Crystal record: SrTiSn3 (P63/mmc)

The starting structure is a calculated one from the Alexandria database (agm002322591).

The geometry is from r2SCAN (our DFT code, 500 eV cutoff) under symmetry constraints. Single-point runs followed with the hybrid HSE06 (our DFT code). Values from PBEsol (our DFT code) and the machine-learned potential SevenNet-l3i5 follow a separate relaxation.

Computing times, on virtual CPUs of a shared Intel Xeon server
Method | k-points | One run
r2SCAN (our DFT code) | 5×5×5 | 75 s on 1 CPU
r2SCAN (VASP) | 5×5×5 | not given
PBEsol (our DFT code) | 5×5×5 | 42 s on 1 CPU
r2SCAN+SOC (our DFT code) | 5×5×5 | 2.1 min on 2 CPUs
HSE06 (our DFT code) | 5×5×5 | 2.5 min on 6 CPUs
HISS (our DFT code) | 5×5×5 | 90 s on 6 CPUs
SevenNet-l3i5 | n/a | under 1 s on 1 CPU
One run is the wall time to compute the 10-atom cell from scratch, at fixed geometry with those k-points, plus any analysis of its bands, orbitals and charges, which differs between methods.

HSE06 tends to make a metal's bands too wide and its moments too large, so a GGA is often nearer to measurement. The density of states is a broadened average over interpolated bands, and can be 20% or more from the value at the Fermi level itself.

The crystal is hexagonal, P63/mmc (No. 194), with a = 6.941 Å, c = 6.361 Å. Its sites are Ti 2a (0, 0, 0); Sr 2d (2/3, 1/3, 1/4); Sn 6h (0.1918, 0.3836, 1/4).

At 0 K, PBEsol finds no imaginary vibration at the zone centre.

Property | Method and value
Formation energy (eV/atom) | r2SCAN gives −0.455, PBEsol gives −0.468, SevenNet-l3i5 gives −0.398
Volume per atom (Å³) | r2SCAN gives 26.54, PBEsol gives 25.65, SevenNet-l3i5 gives 26.48
Bulk modulus (GPa) | PBEsol gives 62, SevenNet-l3i5 gives 48
Density of states at E_F (states/eV per atom) | r2SCAN gives 0.56, HSE06 gives 0.41, PBEsol gives 0.66
Shear modulus (GPa) | PBEsol gives 28, SevenNet-l3i5 gives 15
Debye temperature from elasticity (K) | PBEsol gives 236, SevenNet-l3i5 gives 176
Highest phonon at Γ (cm⁻¹) | PBEsol gives 252, SevenNet-l3i5 gives 226

It has no band gap in r2SCAN, and the states at the Fermi level are mainly Ti d and Sn p. It has none in HSE06 or HISS either.